Relaxed structures: In3AlPAs3

In In3AlPAs3, every P atom was replaced by N or Sb. Each began in the structure of In3AlPAs3, and the atoms and the lattice relaxed within its symmetry.

In3AlPAs3 (P3m1), relaxed in PBEsol (VASP):
{"group": "P3m1", "cell": {"a": 4.186, "c": 13.764}, "sites": [["Al", "1a", 0, 0, 0.2551], ["As", "1a", 0, 0, 0.9399], ["As", "1c", "2/3", "1/3", 0.2013], ["As", "1c", "2/3", "1/3", 0.6799], ["In", "1a", 0, 0, 0.749], ["In", "1c", "2/3", "1/3", 0.0094], ["In", "1c", "2/3", "1/3", 0.4887], ["P", "1a", 0, 0, 0.4277]]}

In3AlPAs3 (P3m1), relaxed in LDA (GPAW):
{"group": "P3m1", "cell": {"a": 4.14, "c": 13.615}, "sites": [["Al", "1a", 0, 0, 0.2547], ["As", "1a", 0, 0, 0.9398], ["As", "1c", "2/3", "1/3", 0.2007], ["As", "1c", "2/3", "1/3", 0.6803], ["In", "1a", 0, 0, 0.7491], ["In", "1c", "2/3", "1/3", 0.009], ["In", "1c", "2/3", "1/3", 0.4893], ["P", "1a", 0, 0, 0.428]]}

In3AlPAs3 (P3m1), relaxed in r2SCAN (VASP):
{"group": "P3m1", "cell": {"a": 4.196, "c": 13.814}, "sites": [["Al", "1a", 0, 0, 0.2553], ["As", "1a", 0, 0, 0.9399], ["As", "1c", "2/3", "1/3", 0.2014], ["As", "1c", "2/3", "1/3", 0.68], ["In", "1a", 0, 0, 0.749], ["In", "1c", "2/3", "1/3", 0.0094], ["In", "1c", "2/3", "1/3", 0.4889], ["P", "1a", 0, 0, 0.4272]]}

In3AlPAs3 (P3m1), relaxed in PBE+D3 (CP2K):
{"group": "P3m1", "cell": {"a": 4.222, "c": 13.917}, "sites": [["Al", "1a", 0, 0, 0.2556], ["As", "1a", 0, 0, 0.9399], ["As", "1c", "2/3", "1/3", 0.2018], ["As", "1c", "2/3", "1/3", 0.6795], ["In", "1a", 0, 0, 0.749], ["In", "1c", "2/3", "1/3", 0.0099], ["In", "1c", "2/3", "1/3", 0.4884], ["P", "1a", 0, 0, 0.4269]]}

In3AlNAs3 (P3m1), relaxed in PBEsol (VASP):
{"group": "P3m1", "cell": {"a": 4.035, "c": 13.241}, "sites": [["Al", "1a", 0, 0, 0.2835], ["As", "1a", 0, 0, 0.9391], ["As", "1c", "2/3", "1/3", 0.2178], ["As", "1c", "2/3", "1/3", 0.6621], ["In", "1a", 0, 0, 0.7415], ["In", "1c", "2/3", "1/3", 0.0198], ["In", "1c", "2/3", "1/3", 0.4625], ["N", "1a", 0, 0, 0.4247]]}

In3AlNAs3 (P3m1), relaxed in PBE+D3 (CP2K):
{"group": "P3m1", "cell": {"a": 4.075, "c": 13.374}, "sites": [["Al", "1a", 0, 0, 0.2834], ["As", "1a", 0, 0, 0.9395], ["As", "1c", "2/3", "1/3", 0.2187], ["As", "1c", "2/3", "1/3", 0.6619], ["In", "1a", 0, 0, 0.7416], ["In", "1c", "2/3", "1/3", 0.0204], ["In", "1c", "2/3", "1/3", 0.462], ["N", "1a", 0, 0, 0.4236]]}

In3AlSbAs3 (P3m1), relaxed in LDA (GPAW):
{"group": "P3m1", "cell": {"a": 4.245, "c": 14.029}, "sites": [["Al", "1a", 0, 0, 0.2378], ["As", "1a", 0, 0, 0.9403], ["As", "1c", "2/3", "1/3", 0.1901], ["As", "1c", "2/3", "1/3", 0.692], ["In", "1a", 0, 0, 0.7544], ["In", "1c", "2/3", "1/3", 0.003], ["In", "1c", "2/3", "1/3", 0.5074], ["Sb", "1a", 0, 0, 0.426]]}

In3AlSbAs3 (P3m1), relaxed in r2SCAN (VASP):
{"group": "P3m1", "cell": {"a": 4.309, "c": 14.269}, "sites": [["Al", "1a", 0, 0, 0.2386], ["As", "1a", 0, 0, 0.94], ["As", "1c", "2/3", "1/3", 0.1902], ["As", "1c", "2/3", "1/3", 0.6918], ["In", "1a", 0, 0, 0.7542], ["In", "1c", "2/3", "1/3", 0.0031], ["In", "1c", "2/3", "1/3", 0.5073], ["Sb", "1a", 0, 0, 0.4259]]}

In3AlSbAs3 (P3m1), relaxed in PBE+D3 (CP2K):
{"group": "P3m1", "cell": {"a": 4.34, "c": 14.355}, "sites": [["Al", "1a", 0, 0, 0.2381], ["As", "1a", 0, 0, 0.9403], ["As", "1c", "2/3", "1/3", 0.1909], ["As", "1c", "2/3", "1/3", 0.6916], ["In", "1a", 0, 0, 0.7544], ["In", "1c", "2/3", "1/3", 0.0036], ["In", "1c", "2/3", "1/3", 0.5068], ["Sb", "1a", 0, 0, 0.4252]]}
